Relaxed structures: Sn2Ge3Si3

The amount of As in Sn2Ge3Si3 was varied, by putting it in place of one Si atom (next to 2 Ge, 1 Si and 1 Sn) in cells of 32 and 16 atoms. In each cell the atoms and the lattice relaxed.

Sn2Ge3Si3 (Cm), relaxed in PBE (VASP):
{"group": "Cm", "cell": {"a": 13.849, "b": 4.098, "c": 7.236, "beta": 99.96}, "sites": [["Ge", "2a", 0.0603, 0.5, 0.1825], ["Ge", "2a", 0.3071, 0.5, 0.9465], ["Ge", "2a", 0.3758, 0, 0.1125], ["Si", "2a", 0.0773, 0, 0.6947], ["Si", "2a", 0.1123, 0, 0.3739], ["Si", "2a", 0.1282, 0.5, 0.8745], ["Sn", "2a", 0.3023, 0, 0.4194], ["Sn", "2a", 0.3867, 0.5, 0.646]]}

Sn2Ge3Si3 (Cm), relaxed in r2SCAN+rVV10 (VASP):
{"group": "Cm", "cell": {"a": 13.663, "b": 4.068, "c": 7.126, "beta": 100.01}, "sites": [["Ge", "2a", 0.1243, 0.5, 0.8877], ["Ge", "2a", 0.192, 0, 0.0524], ["Ge", "2a", 0.4405, 0, 0.818], ["Si", "2a", 0.3713, 0, 0.1245], ["Si", "2a", 0.3879, 0.5, 0.6278], ["Si", "2a", 0.4228, 0.5, 0.3047], ["Sn", "2a", 0.1143, 0, 0.3554], ["Sn", "2a", 0.1969, 0.5, 0.5795]]}

Sn2Ge3Si3 (Cm), relaxed in LDA (CP2K):
{"group": "Cm", "cell": {"a": 13.457, "b": 4.026, "c": 7.027, "beta": 100.07}, "sites": [["Ge", "2a", 0.0596, 0.5, 0.1823], ["Ge", "2a", 0.3086, 0.5, 0.9476], ["Ge", "2a", 0.3755, 0, 0.1128], ["Si", "2a", 0.076, 0, 0.6948], ["Si", "2a", 0.1132, 0, 0.3718], ["Si", "2a", 0.1284, 0.5, 0.8758], ["Sn", "2a", 0.3043, 0, 0.422], ["Sn", "2a", 0.3844, 0.5, 0.643]]}

As substituting for Si (next to 2 Ge, 1 Si and 1 Sn) in Sn2Ge3Si3 (Cm), 8.33% As, relaxed in PBE (VASP):
32
Lattice="-6.909 -6.1593 0.0004 -5.661 2.0629 -7.1885 1.2517 -8.2067 -7.1704" pbc="T T T"
Si -6.351 -8.182 -13.419
Si -5.865 -6.123 -12.161
Sn -10.212 -8.206 -11.826
Sn -3.289 -6.155 -11.81
Sn -9.323 -10.257 -10.2
Sn -2.395 -8.192 -10.177
Sn -9.334 -6.16 -10.193
Si -6.74 -10.257 -9.864
Si -6.757 -6.15 -9.862
Ge -6.24 -12.315 -8.501
Ge -6.263 -8.19 -8.511
Ge -6.277 -4.187 -8.396
Ge -3.805 -8.206 -7.99
Ge -10.713 -6.143 -7.983
Ge -3.799 -4.107 -7.99
Ge -3.065 -10.248 -6.779
Ge -3.049 -6.161 -6.81
Ge -9.968 -4.101 -6.785
Ge -3.066 -2.047 -6.812
Si -7.58 -8.191 -6.337
Si -0.66 -6.167 -6.325
Si -7.592 -4.119 -6.233
Si -7.107 -10.255 -5.119
Si -7.103 -6.175 -4.979
Si -7.105 -2.046 -4.982
Sn -4.516 -6.184 -4.655
Sn -4.518 -2.018 -4.648
Sn -3.71 -4.104 -3.034
Si -7.983 -6.147 -2.675
As -1.058 -4.101 -2.68
Ge -0.616 -1.955 -1.206
Ge -5.029 -4.104 -0.789

As substituting for Si (next to 2 Ge, 1 Si and 1 Sn) in Sn2Ge3Si3 (Cm), 8.33% As, relaxed in LDA (CP2K):
32
Lattice="-6.6973 -6.0377 -0.0045 -5.4859 2.0147 -6.9811 1.2317 -8.0709 -6.9943" pbc="T T T"
Si -6.135 -8.055 -13.073
Si -5.659 -6.036 -11.837
Sn -9.856 -8.065 -11.485
Sn -3.147 -6.058 -11.476
Sn -9.043 -10.081 -9.946
Sn -2.327 -8.064 -9.933
Sn -9.061 -6.056 -9.932
Si -6.525 -10.08 -9.596
Si -6.548 -6.056 -9.592
Ge -6.031 -12.096 -8.288
Ge -6.056 -8.06 -8.282
Ge -6.068 -4.125 -8.182
Ge -3.671 -8.067 -7.788
Ge -10.375 -6.034 -7.768
Ge -3.667 -4.037 -7.78
Ge -2.973 -10.072 -6.619
Ge -2.965 -6.058 -6.643
Ge -9.681 -4.031 -6.603
Ge -2.981 -2.02 -6.63
Si -7.339 -8.044 -6.168
Si -0.63 -6.066 -6.169
Si -7.355 -4.039 -6.081
Si -6.864 -10.076 -4.978
Si -6.864 -6.057 -4.852
Si -6.872 -2.015 -4.841
Sn -4.341 -6.062 -4.514
Sn -4.349 -1.994 -4.497
Sn -3.603 -4.033 -2.964
Si -7.747 -6.022 -2.602
As -1.022 -4.029 -2.601
Ge -0.591 -1.922 -1.188
Ge -4.874 -4.023 -0.773

As substituting for Si (next to 2 Ge, 1 Si and 1 Sn) in Sn2Ge3Si3 (Cm), 16.7% As, relaxed in PBE (VASP):
16
Lattice="-6.8897 2.0787 -0.0007 -0.0066 8.2928 0.0085 1.2461 4.138 -7.2101" pbc="T T T"
Ge -3.075 6.22 -6.833
Ge -3.037 10.361 -6.825
Si -0.691 6.232 -6.303
Si -0.661 10.351 -6.299
Si -0.187 8.284 -5.103
Si -0.206 4.146 -5.005
Sn -4.513 6.188 -4.652
Sn -4.51 10.377 -4.667
Sn -3.695 8.285 -3.06
Sn -3.68 4.132 -3.012
Si -1.102 4.148 -2.684
As -1.042 8.298 -2.701
Ge -0.6 6.129 -1.253
Ge -0.623 2.17 -1.243
Ge -5.047 4.165 -0.788
Ge -5.012 8.287 -0.801

As substituting for Si (next to 2 Ge, 1 Si and 1 Sn) in Sn2Ge3Si3 (Cm), 16.7% As, relaxed in r2SCAN+rVV10 (VASP):
16
Lattice="-6.7778 2.0576 0.0041 -0.0032 8.2191 -0.0046 1.2361 4.113 -7.1073" pbc="T T T"
Ge -3.032 6.172 -6.742
Ge -2.985 10.273 -6.74
Si -0.68 6.181 -6.222
Si -0.638 10.263 -6.223
Si -0.172 8.218 -5.04
Si -0.205 4.118 -4.94
Sn -4.427 6.156 -4.577
Sn -4.409 10.293 -4.594
Sn -3.632 4.115 -2.979
Sn -3.619 8.225 -3.021
As -1.001 8.218 -2.654
Si -1.083 4.113 -2.644
Ge -0.611 2.157 -1.228
Ge -0.578 6.065 -1.238
Ge -4.966 4.122 -0.779
Ge -4.922 8.208 -0.795

As substituting for Si (next to 2 Ge, 1 Si and 1 Sn) in Sn2Ge3Si3 (Cm), 16.7% As, relaxed in LDA (CP2K):
16
Lattice="-6.6796 2.0367 0.0096 -0.0039 8.1335 -0.0051 1.2238 4.0706 -6.9999" pbc="T T T"
Ge -2.989 6.109 -6.635
Ge -2.946 10.166 -6.634
Si -0.661 6.117 -6.128
Si -0.621 10.159 -6.128
Si -0.147 8.134 -4.961
Si -0.19 4.077 -4.864
Sn -4.351 6.093 -4.493
Sn -4.326 10.183 -4.506
Sn -3.579 8.137 -2.98
Sn -3.588 4.074 -2.945
Si -1.08 4.071 -2.605
As -0.998 8.132 -2.606
Ge -0.599 2.138 -1.213
Ge -0.569 6 -1.221
Ge -4.888 4.078 -0.769
Ge -4.849 8.122 -0.779
